Crystal record: NbMoO4 (C2/m)

The starting structure is that of NbO2 (I4_1/amd), with 1/2 of the Nb replaced by Mo in one ordered arrangement.

r2SCAN: meta-GGA DFT (VASP), gave the structure
PBEsol: plane-wave DFT (Quantum ESPRESSO), relaxed for itself

Computing times, on virtual CPUs of a shared Intel Xeon server
Method | k-points | One run
r2SCAN (VASP) | 10×10×5 | not given
r2SCAN (GPAW) | 10×10×5 | 19 min on 8 CPUs
PBEsol (Quantum ESPRESSO) | 10×10×5 | not given
One run is the wall time to compute the 12-atom cell from scratch, at fixed geometry with those k-points, plus any analysis of its bands, orbitals and charges, which differs between methods.

A machine-learned potential finds that this structure, once disturbed, distorts and gains at least 17 meV per atom. The density of states is a broadened average over interpolated bands, and can be 20% or more from the value at the Fermi level itself.

data_NbMoO4
_symmetry_space_group_name_H-M 'C2/m'
_symmetry_Int_Tables_number 12
_cell_length_a 9.32
_cell_length_b 4.002
_cell_length_c 8.009
_cell_angle_alpha 90
_cell_angle_beta 113.48
_cell_angle_gamma 90
loop_
_atom_site_label
_atom_site_fract_x
_atom_site_fract_y
_atom_site_fract_z
O1 0.6265 0 0.1916
O2 0.3876 0 0.3234
O3 0.8716 0 0.0569
O4 0.1284 0 0.435
Nb1 0.371 0 0.5663
Mo1 0.3752 0 0.0551

Property | r2SCAN | PBEsol
Formation energy (eV/atom) | −2.378 | −2.259
Volume per atom (Å³) | 11.42 | 11.13
Density of states within 0.4 eV of E_F (states/eV per atom) | 0.28 | 0.30

It has no band gap in r2SCAN, and the states at the Fermi level are mainly Mo d. The machine-learned potential PET-OMat-S has no result, as it relaxes the parent to another structure.